Tetragonal CoCu2Sn from first principles

This crystal was derived from NiCu2Al (P2/m; itself made from Al by substitution) by replacing Ni by Co, then replacing Al by Sn.

Structure relaxed by PBE in the program GPAW. Also run on that structure: LDA (ABINIT).

Computing times, on virtual CPUs of a shared server
Method | k-points | One run
PBE (GPAW) | 9×13×9 | 3.8 min on 4 CPUs
LDA (ABINIT) | 9×13×9 | not given
revTPSS (VASP) | 9×13×9 | not given
One run is the wall time to compute the 4-atom cell from scratch, at fixed geometry with those k-points, plus any analysis of its bands, orbitals and charges, which differs between methods.

The cell's proportions changed by 53% as it relaxed. The density of states is a broadened average over interpolated bands, and can be 20% or more from the value at the Fermi level itself. The Fermi velocity is from interpolated bands, which at times puts it 10 to 20% too low. Bulk CoCu2Sn was computed with parallel spins. At its relaxed geometry under PBE, the lower of two antiparallel starts ends within 15 meV per magnetic atom, so the true order is left open.

The crystal is tetragonal (P4/mmm). Its primitive cell in POSCAR format:
CoCu2Sn
1.0
0 0.4929 3.9352
-3.727 0 0
0 -3.6981 0.4632
Sn Co Cu
1 1 2
Direct
0.5 0.5 0
0.5 0 0.5
0 0 0
0 0.5 0.5

Property | PBE | LDA
Formation energy (eV/atom) | 0.076 | n/a
Spin moment per atom (μB) | 0.09 | 0.00
Volume per atom (Å³) | 13.77 | n/a
Density of states at E_F (states/eV per atom) | 0.66 | 0.73
Mean Fermi velocity (10⁵ m/s) | 3.7 | 3.4

It has no band gap in PBE, and the states at the Fermi level are mainly Co d. LDA in the program VASP has no result, as it relaxes the parent to another structure. Local-orbital PBE in the program SIESTA has no result, as it relaxes the parent to another structure.

In PBE it is unstable against its elements.